Relaxed structures: Al4Zr2C5

The amount of Sn in Al4Zr2C5 was varied, by putting it in place of one Al atom (site 2 of 2) in cells of 33 and 11 atoms. In each cell the atoms and the lattice relaxed.

Sn substituting for Al (site 2 of 2) in Al4Zr2C5 (R-3m), 8.33% Sn, relaxed in r2SCAN (VASP):
33
Lattice="-5.0267 -2.9021 0.0001 -5.0266 2.9021 0 -1.6754 -0.9673 -13.8041" pbc="T T T"
Al -5.027 -2.902 -12.818
Al -6.702 0 -12.818
Al -3.351 0 -12.797
C -6.698 -1.933 -12.529
C -8.378 0.963 -12.529
C -5.03 0.97 -12.529
Al -6.699 -1.933 -10.588
Al -8.378 0.963 -10.588
Al -5.03 0.969 -10.588
C -5.027 -2.902 -9.71
C -6.702 0 -9.71
C -3.351 0 -9.717
Zr -8.377 -0.968 -8.302
Zr -5.027 -0.967 -8.302
Zr -1.676 -0.967 -8.302
C -6.702 -1.935 -6.925
C -3.351 -1.935 -6.939
C -5.027 0.967 -6.939
Zr -10.041 -0.007 -5.613
Zr -6.702 0.014 -5.613
Zr -3.363 -0.007 -5.614
C -8.449 -0.926 -4.157
C -4.956 -0.926 -4.157
C -6.702 1.853 -4.157
Sn -6.702 -1.935 -3.205
Al -3.351 -1.935 -3.217
Al -5.026 0.967 -3.217
C -3.351 -1.935 -1.258
C -5.027 0.967 -1.258
C -6.702 -1.935 -1.136
Al -8.404 -0.952 -0.846
Al -5 -0.952 -0.846
Al -6.702 1.905 -0.846

Sn substituting for Al (site 2 of 2) in Al4Zr2C5 (R-3m), 8.33% Sn, relaxed in PBEsol (VASP):
33
Lattice="-5.0125 -2.894 0.0002 -5.0125 2.894 0.0001 -1.6705 -0.9645 -13.75" pbc="T T T"
Al -5.012 -2.894 -12.751
Al -6.683 0 -12.751
Al -3.341 0 -12.73
C -6.68 -1.927 -12.472
C -8.354 0.961 -12.472
C -5.016 0.967 -12.472
Al -6.68 -1.927 -10.522
Al -8.354 0.961 -10.522
Al -5.016 0.967 -10.523
C -5.012 -2.894 -9.651
C -6.683 0 -9.651
C -3.341 0 -9.658
Zr -8.354 -0.965 -8.258
Zr -5.012 -0.964 -8.258
Zr -1.671 -0.964 -8.258
C -6.683 -1.929 -6.9
C -3.342 -1.929 -6.914
C -5.012 0.965 -6.914
Zr -10.014 -0.006 -5.599
Zr -6.683 0.013 -5.599
Zr -3.352 -0.006 -5.6
C -8.421 -0.926 -4.166
C -4.945 -0.926 -4.166
C -6.683 1.852 -4.166
Sn -6.683 -1.929 -3.21
Al -3.342 -1.929 -3.228
Al -5.012 0.965 -3.228
C -3.342 -1.929 -1.265
C -5.012 0.965 -1.265
C -6.683 -1.929 -1.141
Al -8.38 -0.95 -0.855
Al -4.987 -0.95 -0.855
Al -6.683 1.9 -0.855

Sn substituting for Al (site 2 of 2) in Al4Zr2C5 (R-3m), 8.33% Sn, relaxed in LDA (CP2K):
33
Lattice="-4.9582 -2.8626 0.0001 -4.9582 2.8627 0 -1.6526 -0.9541 -13.6009" pbc="T T T"
Al -4.958 -2.863 -12.62
Al -6.611 0 -12.62
Al -3.305 0 -12.602
C -6.608 -1.906 -12.339
C -8.264 0.951 -12.339
C -4.961 0.956 -12.339
Al -6.608 -1.907 -10.415
Al -8.264 0.951 -10.414
Al -4.961 0.956 -10.414
C -4.958 -2.863 -9.552
C -6.611 0 -9.552
C -3.306 0 -9.558
Zr -8.263 -0.955 -8.173
Zr -4.959 -0.954 -8.173
Zr -1.653 -0.953 -8.173
C -6.611 -1.908 -6.826
C -3.305 -1.909 -6.837
C -4.958 0.954 -6.837
Zr -9.904 -0.007 -5.531
Zr -6.611 0.014 -5.531
Zr -3.318 -0.007 -5.532
C -8.325 -0.918 -4.112
C -4.896 -0.918 -4.112
C -6.611 1.837 -4.112
Sn -6.611 -1.908 -3.173
Al -3.305 -1.908 -3.188
Al -4.958 0.954 -3.188
C -3.305 -1.908 -1.247
C -4.958 0.954 -1.247
C -6.611 -1.908 -1.134
Al -8.289 -0.94 -0.841
Al -4.933 -0.94 -0.841
Al -6.611 1.88 -0.841

Sn substituting for Al (site 2 of 2) in Al4Zr2C5 (R-3m), 25% Sn, relaxed in r2SCAN (VASP):
11
Lattice="3.3769 0 0 1.6885 -2.9245 0 0 1.9497 -14.0897" pbc="T T T"
Al 3.377 0 -12.863
C 1.688 0.975 -12.744
Al 1.688 0.975 -10.766
C 3.377 0 -10.008
Zr 1.688 -0.975 -8.518
C 1.688 0.975 -7.169
Zr 3.377 0 -5.922
C 1.688 -0.975 -4.345
Sn 3.377 -1.95 -3.283
C 3.377 -1.95 -1.163
Al 1.688 -0.975 -0.714

Sn substituting for Al (site 2 of 2) in Al4Zr2C5 (R-3m), 25% Sn, relaxed in PBEsol (VASP):
11
Lattice="3.3669 0 0 1.6835 -2.9159 0 0 1.9439 -14.024" pbc="T T T"
Al 3.367 0 -12.788
C 1.683 0.972 -12.678
Al 1.683 0.972 -10.694
C 3.367 0 -9.936
Zr 1.683 -0.972 -8.467
C 1.683 0.972 -7.137
Zr 3.367 0 -5.895
C 1.683 -0.972 -4.355
Sn 3.367 -1.944 -3.287
C 3.367 -1.944 -1.173
Al 1.683 -0.972 -0.723

Sn substituting for Al (site 2 of 2) in Al4Zr2C5 (R-3m), 25% Sn, relaxed in LDA (CP2K):
11
Lattice="3.3299 0 0 1.665 -2.8838 0 0 1.9225 -13.8641" pbc="T T T"
Al 3.33 0 -12.66
C 1.665 0.961 -12.537
Al 1.665 0.961 -10.579
C 3.33 0 -9.826
Zr 1.665 -0.961 -8.375
C 1.665 0.961 -7.051
Zr 3.33 0 -5.817
C 1.665 -0.961 -4.28
Sn 3.33 -1.923 -3.248
C 3.33 -1.923 -1.165
Al 1.665 -0.961 -0.715
